Relaxed structures: PtPdSi2

One point defect at a time was put into PtPdSi2: Si vacancy (site 2 of 2); Pd-on-Pt antisite. The perfect cell has 32 atoms. Its lattice was held, and the atoms relaxed.

A neutral Si vacancy (site 2 of 2) in PtPdSi2 (Pmn21), 32-atom cell, relaxed in PBE (VASP):
31
Lattice="0 5.6346 6.0664 0 -5.6346 6.0664 7.1202 -5.6346 0" pbc="T T T"
Si 3.631 -3.224 0.491
Pd 1.791 -1.416 1.164
Pt 5.334 -4.294 1.912
Si 0 -0.333 2.543
Si 1.754 -2.449 3.541
Si 5.35 -2.401 3.478
Pd 3.541 -4.235 4.239
Pd 0 1.464 4.216
Pt 0 -1.373 4.796
Pt 3.576 -7.054 4.87
Pt 3.544 -1.42 4.87
Pt 0 4.246 4.893
Si 5.35 -5.276 5.59
Si 1.705 -5.174 5.65
Si 1.771 0.359 5.59
Si 5.415 0.461 5.65
Si 0 2.421 6.548
Si 3.489 -3.224 6.558
Pd 5.311 -7.065 7.239
Pd 1.81 -1.43 7.239
Pd 5.33 -1.416 7.23
Pt 5.307 -4.208 7.907
Pt 1.813 1.426 7.907
Pt 1.786 -4.294 7.978
Si 3.562 -5.997 8.617
Si 0 -0.404 8.565
Si 3.558 -0.362 8.617
Si 1.771 -2.401 9.544
Si 5.366 -2.449 9.608
Pd 0 1.376 10.228
Pd 3.58 -4.235 10.305

A neutral Pd-on-Pt antisite in PtPdSi2 (Pmn21), 32-atom cell, relaxed in PBE (VASP):
32
Lattice="0 5.6346 6.0664 0 -5.6346 6.0664 7.1202 -5.6346 0" pbc="T T T"
Si 3.576 -3.233 0.487
Pd 1.78 -1.399 1.181
Pt 5.389 -4.223 1.859
Si 7.111 -6.025 2.559
Si 1.78 -2.406 3.506
Si 5.351 -2.403 3.51
Pd 3.574 -4.217 4.184
Pd 0.017 1.418 4.21
Pt 3.561 -7.04 4.905
Pt 7.118 -7.045 4.894
Pt 3.562 -1.41 4.894
Pt 7.119 -1.406 4.905
Si 5.344 -5.254 5.585
Si 1.78 -5.243 5.592
Si 1.78 0.37 5.589
Si 5.336 0.38 5.585
Si 0.028 -3.23 6.529
Si 3.532 -3.23 6.529
Si 7.104 -3.233 6.553
Pd 5.345 -7.05 7.235
Pd 1.78 -1.439 7.243
Pd 5.335 -1.415 7.235
Pt 5.291 -4.223 7.926
Pt 1.78 1.41 7.918
Pd 1.78 -4.234 7.952
Si 3.569 -6.025 8.625
Si 0 -0.377 8.62
Si 3.56 -0.377 8.62
Si 1.78 -2.395 9.593
Si 5.329 -2.403 9.576
Pd 3.543 -4.216 10.276
Pd 7.107 -4.217 10.251
